Relaxed structures: Sn3N4

Films of Sn3N4 with (0001) faces were cut to different thicknesses. Each has the bulk's composition, and bare surfaces. The in-plane lattice was held at the bulk's, and all atoms relaxed.

The (0001) surface of Sn3N4 (P63/m), 3.4 Å film, relaxed in r2SCAN (VASP):
14
Lattice="8.8562 0 0 -4.4281 7.6697 0 0 0 14.7176" pbc="T T F"
N 4.428 2.557 5.842
N -0.979 3.415 6.678
N 1.961 5.114 6.678
N -0.981 6.81 6.678
Sn 3.459 1.111 7.018
Sn 6.165 2.441 7.018
Sn 3.66 4.119 7.018
Sn 0.768 3.551 7.7
Sn -1.737 5.229 7.7
Sn 0.969 6.559 7.7
N 5.409 0.859 8.039
N 2.468 2.556 8.039
N 5.407 4.255 8.039
N 0 5.113 8.875

The (0001) surface of Sn3N4 (P63/m), 5.2 Å film, relaxed in r2SCAN (VASP):
21
Lattice="8.8562 0 0 -4.4281 7.6697 0 0 0 16.4353" pbc="T T F"
N 4.428 2.557 5.912
N -0.756 2.486 6.417
N 2.653 5.772 6.417
N -1.897 7.081 6.417
Sn 2.926 1.298 6.647
Sn 6.269 1.885 6.647
Sn 4.089 4.486 6.647
N 5.541 0.64 8.218
N 2.212 2.551 8.218
Sn 0.089 3.061 8.218
N 5.531 4.478 8.218
N 0 5.113 8.218
Sn -1.822 6.062 8.218
Sn 1.733 6.217 8.218
Sn 2.926 1.298 9.789
Sn 6.269 1.885 9.789
Sn 4.089 4.486 9.789
N -0.756 2.486 10.019
N 2.653 5.772 10.019
N -1.897 7.081 10.019
N 4.428 2.557 10.523

The (0001) surface of Sn3N4 (P63/m), 6.9 Å film, relaxed in r2SCAN (VASP):
28
Lattice="8.8562 0 0 -4.4281 7.6697 0 0 0 18.1529" pbc="T T F"
N 4.428 2.557 5.416
Sn 5.484 1.124 6.63
Sn 2.659 2.359 6.63
Sn 5.141 4.187 6.63
N 3.527 0.49 7.067
N 6.668 2.809 7.067
N 3.089 4.371 7.067
N 1.206 2.106 8.055
N -3.208 5.572 8.055
N 2.001 7.662 8.055
Sn -0.581 3.08 8.303
Sn 2.052 5.626 8.303
Sn -1.47 6.633 8.303
N 0 5.113 8.477
N 4.428 2.557 9.676
Sn 5.898 1.036 9.85
Sn 2.376 2.043 9.85
Sn 5.01 4.59 9.85
N 2.427 0.008 10.098
N 7.636 2.098 10.098
N 3.222 5.564 10.098
N 1.339 3.299 11.086
N -2.24 4.861 11.086
N 0.902 7.18 11.086
Sn -0.713 3.483 11.523
Sn 1.769 5.311 11.523
Sn -1.056 6.546 11.523
N 0 5.113 12.737

The (0001) surface of Sn3N4 (P63/m), 8.6 Å film, relaxed in r2SCAN (VASP):
35
Lattice="8.8562 0 0 -4.4281 7.6697 0 0 0 19.8706" pbc="T T F"
N 4.428 2.557 6.134
N -1.139 2.612 6.371
N 2.735 5.377 6.371
N -1.596 7.35 6.371
Sn 6.128 1.517 6.661
Sn 2.678 1.604 6.661
Sn 4.478 4.548 6.661
Sn -0.283 3.107 8.144
Sn 1.879 5.871 8.144
Sn -1.596 6.361 8.144
N 5.804 0.227 8.205
N 1.722 2.53 8.205
N 5.758 4.913 8.205
N 0 5.113 8.242
Sn 6.059 1.313 9.935
Sn 2.535 1.766 9.935
N -1.054 2.389 9.935
N 4.428 2.557 9.935
Sn 4.69 4.591 9.935
N 2.887 5.562 9.935
N -1.832 7.388 9.935
N 0 5.113 11.629
N 5.804 0.227 11.666
N 1.722 2.53 11.666
Sn -0.283 3.107 11.726
N 5.758 4.913 11.666
Sn 1.879 5.871 11.726
Sn -1.596 6.361 11.726
Sn 6.128 1.517 13.21
Sn 2.678 1.604 13.21
Sn 4.478 4.548 13.21
N -1.139 2.612 13.5
N 2.735 5.377 13.5
N -1.596 7.35 13.5
N 4.428 2.557 13.737
